Relaxed structures: Cu2Cd2N

Hydrostatic pressure was applied to Cu2Cd2N. The atoms and the lattice relaxed at each pressure.

Cu2Cd2N (P4/mmm), unstable to distortion according to a learned potential, relaxed in r2SCAN (VASP) (doubtful):
{"group": "P4/mmm", "cell": {"a": 3.864, "c": 5.258}, "sites": [["Cd", "1a", 0, 0, 0], ["Cd", "1c", 0.5, 0.5, 0], ["Cu", "2e", 0, 0.5, 0.5], ["N", "1d", 0.5, 0.5, 0.5]]}

Cu2Cd2N (P4/mmm), unstable to distortion according to a learned potential, relaxed in PBE (VASP):
{"group": "P4/mmm", "cell": {"a": 3.905, "c": 5.339}, "sites": [["Cd", "1a", 0, 0, 0], ["Cd", "1c", 0.5, 0.5, 0], ["Cu", "2e", 0, 0.5, 0.5], ["N", "1d", 0.5, 0.5, 0.5]]}

Cu2Cd2N (P4/mmm), unstable to distortion according to a learned potential, relaxed in AM05 (SIESTA) (doubtful: it relaxed to a cell whose proportions differ from the given one's by over 8%):
{"group": "P4/mmm", "cell": {"a": 3.908, "c": 4.858}, "sites": [["Cd", "1a", 0, 0, 0], ["Cd", "1c", 0.5, 0.5, 0], ["Cu", "2e", 0, 0.5, 0.5], ["N", "1d", 0.5, 0.5, 0.5]]}

Cu2Cd2N (P4/mmm), at 1.5 GPa, relaxed in r2SCAN (VASP):
{"group": "P4/mmm", "cell": {"a": 3.862, "c": 5.143}, "sites": [["Cd", "1a", 0, 0, 0], ["Cd", "1c", 0.5, 0.5, 0], ["Cu", "2e", 0, 0.5, 0.5], ["N", "1d", 0.5, 0.5, 0.5]]}

Cu2Cd2N (P4/mmm), at 1.5 GPa, relaxed in PBE (VASP):
{"group": "P4/mmm", "cell": {"a": 3.904, "c": 5.195}, "sites": [["Cd", "1a", 0, 0, 0], ["Cd", "1c", 0.5, 0.5, 0], ["Cu", "2e", 0, 0.5, 0.5], ["N", "1d", 0.5, 0.5, 0.5]]}

Cu2Cd2N (P4/mmm), at 1.5 GPa, relaxed in AM05 (SIESTA):
{"group": "P4/mmm", "cell": {"a": 3.899, "c": 4.812}, "sites": [["Cd", "1a", 0, 0, 0], ["Cd", "1c", 0.5, 0.5, 0], ["Cu", "2e", 0, 0.5, 0.5], ["N", "1d", 0.5, 0.5, 0.5]]}

Cu2Cd2N (P4/mmm), at 3 GPa, relaxed in r2SCAN (VASP):
{"group": "P4/mmm", "cell": {"a": 3.859, "c": 5.054}, "sites": [["Cd", "1a", 0, 0, 0], ["Cd", "1c", 0.5, 0.5, 0], ["Cu", "2e", 0, 0.5, 0.5], ["N", "1d", 0.5, 0.5, 0.5]]}

Cu2Cd2N (P4/mmm), at 3 GPa, relaxed in PBE (VASP):
{"group": "P4/mmm", "cell": {"a": 3.901, "c": 5.093}, "sites": [["Cd", "1a", 0, 0, 0], ["Cd", "1c", 0.5, 0.5, 0], ["Cu", "2e", 0, 0.5, 0.5], ["N", "1d", 0.5, 0.5, 0.5]]}

Cu2Cd2N (P4/mmm), at 3 GPa, relaxed in AM05 (SIESTA):
{"group": "P4/mmm", "cell": {"a": 3.89, "c": 4.768}, "sites": [["Cd", "1a", 0, 0, 0], ["Cd", "1c", 0.5, 0.5, 0], ["Cu", "2e", 0, 0.5, 0.5], ["N", "1d", 0.5, 0.5, 0.5]]}

Cu2Cd2N (P4/mmm), at 6 GPa, relaxed in r2SCAN (VASP) (doubtful):
{"group": "P4/mmm", "cell": {"a": 3.848, "c": 4.928}, "sites": [["Cd", "1a", 0, 0, 0], ["Cd", "1c", 0.5, 0.5, 0], ["Cu", "2e", 0, 0.5, 0.5], ["N", "1d", 0.5, 0.5, 0.5]]}

Cu2Cd2N (P4/mmm), at 6 GPa, relaxed in PBE (VASP):
{"group": "P4/mmm", "cell": {"a": 3.889, "c": 4.949}, "sites": [["Cd", "1a", 0, 0, 0], ["Cd", "1c", 0.5, 0.5, 0], ["Cu", "2e", 0, 0.5, 0.5], ["N", "1d", 0.5, 0.5, 0.5]]}

Cu2Cd2N (P4/mmm), at 6 GPa, relaxed in AM05 (SIESTA):
{"group": "P4/mmm", "cell": {"a": 3.87, "c": 4.706}, "sites": [["Cd", "1a", 0, 0, 0], ["Cd", "1c", 0.5, 0.5, 0], ["Cu", "2e", 0, 0.5, 0.5], ["N", "1d", 0.5, 0.5, 0.5]]}
